Relaxed structures: Fe3PtNi2

In Fe3PtNi2, every Fe atom was replaced by Mn, Mo or Ru. Each began in the structure of Fe3PtNi2, and the atoms and the lattice relaxed within its symmetry.

Mo3PtNi2 (Cmmm), held on the lattice of Fe3PtNi2, relaxed in PBEsol (VASP):
{"group": "Cmmm", "cell": {"a": 3.606, "b": 10.704, "c": 3.634}, "sites": [["Mo", "2a", 0, 0, 0], ["Mo", "4i", 0, 0.328, 0], ["Ni", "4j", 0, 0.1673, 0.5], ["Pt", "2c", 0, 0.5, 0.5]]}
